Tetragonal CaCoP from first principles

The starting structure is that of CaPtAs (I41md), with Pt replaced by Co, and As replaced by P.

VASP relaxed the atoms and the lattice in PBE, with PBE PAW potentials (P, Ca_pv, Co), a 520 eV cutoff, Gaussian smearing of 0.1 eV and 7×7×7 k-points along the computed cell's own vectors. The spins are collinear and spin–orbit coupling is left out, so no moment has an orbital part. An atom's moment is the part within a sphere round it, so the atoms' moments needn't add up to the cell's. In a test, a search of spin orders like the one below ended with antiparallel spins for three in four known antiferromagnets, and with parallel ones for seven in eight ferromagnets.

Computing times, on virtual CPUs of a shared server
Method | k-points | Work | Runs | Total CPU time
PBE (VASP) | 7×7×7 | 1 cell of 18 atoms, relaxed | 3 | 3.9 h
A total includes any relaxation, mostly from another method's geometry, and further runs for band edges, spin states, other properties or references, whose cells and meshes can differ.

The PBE formation energy is against the pure elements, each relaxed by the same method, and has no fitted corrections. In a test on known compounds, such values lay typically 0.05 eV per atom from measured enthalpies, and over 0.18 in one case of ten. It doesn't show whether the crystal is stable against other compounds.

Net spin moment of the 18-atom cell: PBE gives 1.72 μB
Formation energy: PBE gives −0.750 eV/atom
Volume: PBE gives 17.42 Å³ per atom

In PBE the state given has parallel spins, and no gap or one of under 0.1 eV. Its spins started with sizes of 2.5 μB on Co. The crystal was first relaxed from a start with parallel spins, and one other pattern of signs was then tried at that geometry. The first state is the one given. The other had antiparallel spins that cancel, and lay within 1 meV per atom of Co of it, above or below. So small a difference leaves the true order open. The relaxation kept the symmetry of the atoms and their starting spins. Any distortions of under 0.02 Å were then averaged out.

The crystal is tetragonal, I41md (No. 109), with a = 4.002 Å, c = 39.144 Å. These and the sites are of the conventional cell, and the computed one has 18 atoms.

Element | Site | Position | Spin moment in PBE (μB)
P | 4a | 0, 0, 0.4445 | 0.02
P | 4a | 0, 0, 0.2777 | 0.00
P | 4a | 0, 0, 0.1101 | 0.02
Ca | 4a | 0, 0, 0.7494 | 0.01
Ca | 4a | 0, 0, 0.9162 | −0.01
Ca | 4a | 0, 0, 0.5831 | 0.00
Co | 4a | 0, 0, 0.3879 | 0.41
Co | 4a | 0, 0, 0.2217 | 0.30
Co | 4a | 0, 0, 0.0533 | 0.05